Relaxed structures: Sc6Sn2N

One point defect at a time was put into Sc6Sn2N: Sc interstitial; Sn interstitial. The perfect cell has 36 atoms. Its lattice was held, and the atoms relaxed.

A neutral Sc interstitial in Sc6Sn2N (Fm-3m), 36-atom cell, relaxed in r2SCAN (doubtful: the result may have an error that comes from the set-up or the analysis):
{"group": "Amm2", "cell": {"a": 8.973, "b": 12.69, "c": 12.69}, "sites": [["N", "2b", 0.5, 0, 0.0172], ["N", "2b", 0.5, 0, 0.5008], ["N", "4d", 0, 0.2457, 0.751], ["Sc", "2b", 0.5, 0, 0.1937], ["Sc", "4c", 0.2541, 0, 0.4957], ["Sc", "4c", 0.2559, 0, 0.0131], ["Sc", "4d", 0, 0.1254, 0.6316], ["Sc", "4d", 0, 0.1254, 0.8707], ["Sc", "4d", 0, 0.1333, 0.1243], ["Sc", "4d", 0, 0.1359, 0.3802], ["Sc", "4e", 0.5, 0.1126, 0.6301], ["Sc", "4e", 0.5, 0.1168, 0.8757], ["Sc", "4e", 0.5, 0.1304, 0.3848], ["Sc", "4e", 0.5, 0.1616, 0.0994], ["Sc", "8f", 0.2498, 0.2382, 0.249], ["Sn", "4c", 0.2087, 0, 0.2625], ["Sn", "4c", 0.2471, 0, 0.7545], ["Sn", "8f", 0.2433, 0.2476, 0.4975]]}

A neutral Sc interstitial in Sc6Sn2N (Fm-3m), 36-atom cell, relaxed in PBEsol (doubtful: the result may have an error that comes from the set-up or the analysis):
37
Lattice="0 -8.8815 0 0 0 8.8815 -8.8815 0 0" pbc="T T T"
N 0 -8.87 0.023
Sc 0 -2.128 0.03
Sc 0 -6.667 0.078
Sc -4.441 -2.241 0.055
Sc -4.441 -6.701 0.549
Sc -4.441 -4.327 2.141
Sc 0 -8.875 2.163
Sn -6.687 -2.203 2.179
Sn -2.194 -2.203 2.179
Sn -6.72 -6.602 2.265
Sn -2.161 -6.602 2.265
Sc 0 -4.352 2.254
Sc -4.441 -0.089 2.286
Sc -4.441 -6.639 4.316
Sc 0 -6.556 4.299
Sc -4.441 -2.096 4.294
N -4.441 -8.822 4.441
N 0 -4.359 4.394
Sc 0 -2.219 4.389
Sc -6.626 -8.795 4.469
Sc -2.256 -8.795 4.469
Sc -6.671 -4.465 4.541
Sc -2.211 -4.465 4.541
Sn -7.025 -6.713 6.55
Sn -1.856 -6.713 6.55
Sc 0 -4.304 6.596
Sc -4.441 -3.834 6.562
Sc -4.441 -0.066 6.624
Sn -6.72 -2.117 6.662
Sn -2.161 -2.117 6.662
Sc 0 -0.083 6.707
Sc -4.441 -6.096 7.168
N -4.441 -4.529 8.734
Sc -6.671 -8.722 8.798
Sc -2.211 -8.722 8.798
Sc -6.611 -4.492 8.771
Sc -2.27 -4.492 8.771

A neutral Sn interstitial in Sc6Sn2N (Fm-3m), 36-atom cell, relaxed in r2SCAN:
{"group": "P-42m", "cell": {"a": 8.973, "c": 8.973}, "sites": [["N", "4n", 0.2565, 0.2565, 0.7443], ["Sc", "4n", 0.2156, 0.2156, 0.9914], ["Sc", "4n", 0.2663, 0.2663, 0.5023], ["Sc", "8o", 0.0096, 0.2772, 0.7226], ["Sc", "8o", 0.2569, 0.4967, 0.7764], ["Sn", "1b", 0.5, 0.5, 0.5], ["Sn", "1c", 0, 0, 0.5], ["Sn", "1d", 0.5, 0.5, 0], ["Sn", "2e", 0, 0.5, 0], ["Sn", "2f", 0, 0.5, 0.5], ["Sn", "2g", 0, 0, 0.1478]]}

A neutral Sn interstitial in Sc6Sn2N (Fm-3m), 36-atom cell, relaxed in PBEsol:
{"group": "P-42m", "cell": {"a": 8.882, "c": 8.882}, "sites": [["N", "4n", 0.2566, 0.2566, 0.7451], ["Sc", "4n", 0.2183, 0.2183, 0.9925], ["Sc", "4n", 0.2623, 0.2623, 0.5017], ["Sc", "8o", 0.0099, 0.2786, 0.7254], ["Sc", "8o", 0.257, 0.4972, 0.7719], ["Sn", "1b", 0.5, 0.5, 0.5], ["Sn", "1c", 0, 0, 0.5], ["Sn", "1d", 0.5, 0.5, 0], ["Sn", "2e", 0, 0.5, 0], ["Sn", "2f", 0, 0.5, 0.5], ["Sn", "2g", 0, 0, 0.148]]}
